Orthorhombic Mg4Co2O7 from first principles

The starting structure is that of Ca4Mn2O7 (Cmce), with Mn replaced by Co, and Ca replaced by Mg.

VASP relaxed the atoms and the lattice in PBE+U, with PBE PAW potentials (O, Mg, Co), a 520 eV cutoff, Gaussian smearing of 0.05 eV, U = 3.32 eV on Co d and 5×5×3 k-points along the computed cell's own vectors. r2SCAN was run once at that geometry, with no U, from the same starting spins. The spins are collinear and spin–orbit coupling is left out, so no moment has an orbital part. An atom's moment is the part within a sphere round it, so the atoms' moments needn't add up to the cell's. In a test, such moments on V to Ni lay typically 0.2 to 0.4 μB from measured ordered moments. In a test, a search of spin orders like the one below ended with antiparallel spins for three in four known antiferromagnets, and with parallel ones for seven in eight ferromagnets.

Computing times, on virtual CPUs of a shared server
Method | k-points | Work | Runs | Total CPU time
PBE+U (VASP) | 5×5×3 | 1 cell of 26 atoms, relaxed | 30 | 14 h
r2SCAN (VASP) | 5×5×3 | 1 cell of 26 atoms, fixed geometry | 1 | 46 min
A total includes any relaxation, mostly from another method's geometry, and further runs for band edges, spin states, other properties or references, whose cells and meshes can differ.

The relaxed crystal lies within 0.1 Å of the higher symmetry Cmce. In a test of crystals so near a higher symmetry, about one in twenty had stopped over 1 meV per atom short of its minimum. The PBE+U formation energy is against the pure elements, each relaxed by the same method but with no U on Co. It includes the fitted corrections of Wang et al. (2021) that the Materials Project uses: −0.687 eV for each O and −1.638 eV for each Co. In a test on known compounds, such values lay typically 0.05 eV per atom from measured enthalpies, and over 0.18 in one case of ten. It doesn't show whether the crystal is stable against other compounds.

The crystal is orthorhombic (Cmc21). Its 26-atom cell in JSON:
{"lattice_angstrom": [[6.0129, -2.6497, 0.0], [6.0129, 2.6497, 0.0], [0.0, 0.0, 8.4195]], "species": ["O", "O", "O", "O", "O", "O", "O", "O", "O", "O", "O", "O", "O", "O", "Mg", "Mg", "Mg", "Mg", "Mg", "Mg", "Mg", "Mg", "Co", "Co", "Co", "Co"], "fractional": [[0.4972, 0.5028, 0.0018], [0.0028, 0.9972, 0.5018], [0.8884, 0.1116, 0.8428], [0.3911, 0.6089, 0.6593], [0.6116, 0.3884, 0.3428], [0.1089, 0.8911, 0.1593], [0.0455, 0.6119, 0.3721], [0.8879, 0.455, 0.1272], [0.4545, 0.8881, 0.8721], [0.6121, 0.045, 0.6272], [0.955, 0.3879, 0.6272], [0.1119, 0.5455, 0.8721], [0.3881, 0.9545, 0.3721], [0.545, 0.1121, 0.1272], [0.9716, 0.3547, 0.3744], [0.1455, 0.5286, 0.1247], [0.5284, 0.1453, 0.8744], [0.3545, 0.9714, 0.6247], [0.6453, 0.0284, 0.3744], [0.4714, 0.8545, 0.1247], [0.8547, 0.4716, 0.8744], [0.0286, 0.6455, 0.6247], [0.768, 0.232, 0.1287], [0.732, 0.268, 0.6287], [0.269, 0.731, 0.3708], [0.231, 0.769, 0.8708]]}

Spin moments in μB, in the same order of atoms:
PBE+U: 0.00 0.00 −0.05 0.06 −0.05 0.06 −0.07 0.07 −0.07 0.07 0.07 −0.07 −0.07 0.07 −0.01 0.01 −0.01 0.01 −0.01 0.01 −0.01 0.01 2.88 2.88 −2.88 −2.88
r2SCAN: 0.00 0.00 −0.06 0.07 −0.06 0.07 −0.07 0.07 −0.07 0.07 0.07 −0.07 −0.07 0.07 −0.01 0.01 −0.01 0.01 −0.01 0.01 −0.01 0.01 2.79 2.79 −2.79 −2.79

Property | Method and value
Net spin moment of the 26-atom cell | PBE+U gives 0.00 μB, r2SCAN gives 0.00 μB
Formation energy | PBE+U gives −2.196 eV/atom
Volume | PBE+U gives 10.32 Å³ per atom

In PBE+U the state given has antiparallel spins that cancel, and a gap at the computed k-points. Its spins started with sizes of 4 μB on Co. The crystal was first relaxed from a start with parallel spins, and two other patterns of signs were then tried at that geometry. The lower lay 109 meV per atom of Co below the first state, so it was relaxed in its turn and is the one given. The first had parallel spins, with a net moment of 12.00 μB for this cell. An order that wasn't tried may lie lower. The same was done from low starting moments on Co, which ended 16 meV per atom higher, with up to 1.7 μB on Co. The relaxation kept the symmetry of the atoms and their starting spins. Any distortions of under 0.02 Å were then averaged out. The crystal started in the space group Cmce and ended in Cmc21. That change may belong to this one state at 0 K, and need not be seen in a sample.